Orthorhombic FeAgSnSb from first principles

FeAgSnSb was derived from CoAgAlSb (Pmn21; itself made from NiSi by substitution) by replacing Al by Ga, then replacing Ga by Sn, then replacing Co by Fe.

We optimised the atoms and lattice with plane-wave PBE, keeping the symmetry. We then ran r2SCAN on the result.

Computing times, on virtual CPUs of a shared Intel Xeon (Granite Rapids) server
Method | k-points | One run
PBE | 11×4×7 | 2.1 min on 6 CPUs
r2SCAN | 11×4×7 | 2.9 min on 4 CPUs
One run is the wall time to compute the 8-atom cell from scratch, at fixed geometry with those k-points, plus any analysis of its bands, orbitals and charges, which differs between methods.

The density of states is a broadened average over interpolated bands, and can be 20% or more from the value at the Fermi level itself. Bulk FeAgSnSb was computed with parallel spins. At its relaxed geometry under PBE, the lower of two antiparallel starts ends within 15 meV per magnetic atom, so the true order is left open.

The crystal is orthorhombic (Pmn21). Its primitive cell in JSON:
{"lattice_angstrom": [[3.2715, 0.0, 0.0], [0.0, 8.7937, 0.0], [0.0, 0.0, 5.6496]], "species": ["Sn", "Sn", "Fe", "Fe", "Ag", "Ag", "Sb", "Sb"], "fractional": [[0.5, 0.6247, 0.6446], [0.0, 0.3753, 0.1446], [0.5, 0.1632, 0.3464], [0.0, 0.8368, 0.8464], [0.0, 0.3367, 0.644], [0.5, 0.6633, 0.144], [0.0, 0.9268, 0.3651], [0.5, 0.0732, 0.8651]]}

Property | Method and value
Formation energy (eV/atom) | PBE gives 0.209
Spin moment per atom (μB) | PBE gives 0.51, r2SCAN gives 0.62
Volume per atom (Å³) | PBE gives 20.32
Density of states at E_F (states/eV per atom) | PBE gives 0.80, r2SCAN gives 0.54

It has no band gap in PBE, and the states at the Fermi level are mainly Fe d. The machine-learned potential SevenNet-l3i5 has no result, as it relaxes the parent to another structure.

In PBE it is unstable against its elements.